Relaxed structures: TiSnSe4

In TiSnSe4, every Ti atom was replaced by Ge, Zr, Mo or Hf. Each began in the structure of TiSnSe4, and the atoms and the lattice relaxed within its symmetry.

TiSnSe4 (Imma), relaxed in PBEsol (CP2K):
{"group": "Imma", "cell": {"a": 7.052, "b": 7.832, "c": 10.834}, "sites": [["Se", "8h", 0, 0.0126, 0.2578], ["Se", "8i", 0.2254, 0.25, 0.4883], ["Sn", "4a", 0, 0, 0], ["Ti", "4c", 0.25, 0.25, 0.25]]}

GeSnSe4 (Imma), relaxed in PBE (VASP):
{"group": "Imma", "cell": {"a": 7.388, "b": 7.841, "c": 10.786}, "sites": [["Ge", "4c", 0.25, 0.25, 0.25], ["Se", "8h", 0, 0.0147, 0.254], ["Se", "8i", 0.241, 0.25, 0.4928], ["Sn", "4a", 0, 0, 0]]}

GeSnSe4 (Imma), relaxed in PBEsol (CP2K):
{"group": "Imma", "cell": {"a": 7.247, "b": 7.811, "c": 10.664}, "sites": [["Ge", "4c", 0.25, 0.25, 0.25], ["Se", "8h", 0, 0.0106, 0.2572], ["Se", "8i", 0.2333, 0.25, 0.4958], ["Sn", "4a", 0, 0, 0]]}

ZrSnSe4 (Imma), relaxed in r2SCAN (VASP):
{"group": "Imma", "cell": {"a": 7.644, "b": 7.707, "c": 11.068}, "sites": [["Se", "8h", 0, 0.0037, 0.2485], ["Se", "8i", 0.2482, 0.25, 0.4984], ["Sn", "4b", 0, 0, 0.5], ["Zr", "4c", 0.25, 0.25, 0.25]]}

ZrSnSe4 (Imma), relaxed in PBEsol (CP2K):
{"group": "Imma", "cell": {"a": 7.445, "b": 7.746, "c": 11.067}, "sites": [["Se", "8h", 0, 0.0004, 0.7442], ["Se", "8i", 0.2372, 0.25, 0.4966], ["Sn", "4a", 0, 0, 0], ["Zr", "4c", 0.25, 0.25, 0.25]]}

MoSnSe4 (Imma), unstable to distortion according to a learned potential, relaxed in PBE (VASP):
{"group": "Imma", "cell": {"a": 6.849, "b": 8.251, "c": 11.366}, "sites": [["Mo", "4c", 0.25, 0.25, 0.25], ["Se", "8h", 0, 0.0183, 0.2445], ["Se", "8i", 0.2216, 0.25, 0.4716], ["Sn", "4a", 0, 0, 0]]}

MoSnSe4 (Imma), unstable to distortion according to a learned potential, relaxed in PBEsol (CP2K):
{"group": "Imma", "cell": {"a": 6.786, "b": 8.147, "c": 11.169}, "sites": [["Mo", "4c", 0.25, 0.25, 0.25], ["Se", "8h", 0, 0.0149, 0.2485], ["Se", "8i", 0.216, 0.25, 0.4753], ["Sn", "4a", 0, 0, 0]]}

HfSnSe4 (Imma), relaxed in PBEsol (CP2K):
{"group": "Imma", "cell": {"a": 7.388, "b": 7.764, "c": 11.03}, "sites": [["Hf", "4c", 0.25, 0.25, 0.25], ["Se", "8h", 0, 0.0026, 0.2559], ["Se", "8i", 0.2357, 0.25, 0.4946], ["Sn", "4a", 0, 0, 0]]}

GeSnSe4 (Imma), held on the lattice of TiSnSe4, relaxed in r2SCAN (VASP):
{"group": "Imma", "cell": {"a": 7.264, "b": 7.732, "c": 10.806}, "sites": [["Ge", "4c", 0.25, 0.25, 0.25], ["Se", "8h", 0, 0.0143, 0.2522], ["Se", "8i", 0.2404, 0.25, 0.4911], ["Sn", "4a", 0, 0, 0]]}

GeSnSe4 (Imma), held on the lattice of TiSnSe4, relaxed in PBE (VASP):
{"group": "Imma", "cell": {"a": 7.151, "b": 7.9, "c": 11.009}, "sites": [["Ge", "4c", 0.25, 0.25, 0.25], ["Se", "8h", 0, 0.0138, 0.2512], ["Se", "8i", 0.2347, 0.25, 0.4912], ["Sn", "4a", 0, 0, 0]]}

GeSnSe4 (Imma), held on the lattice of TiSnSe4, relaxed in PBEsol (CP2K):
{"group": "Imma", "cell": {"a": 7.053, "b": 7.832, "c": 10.834}, "sites": [["Ge", "4c", 0.25, 0.25, 0.25], ["Se", "8h", 0, 0.0093, 0.2549], ["Se", "8i", 0.2267, 0.25, 0.4934], ["Sn", "4a", 0, 0, 0]]}
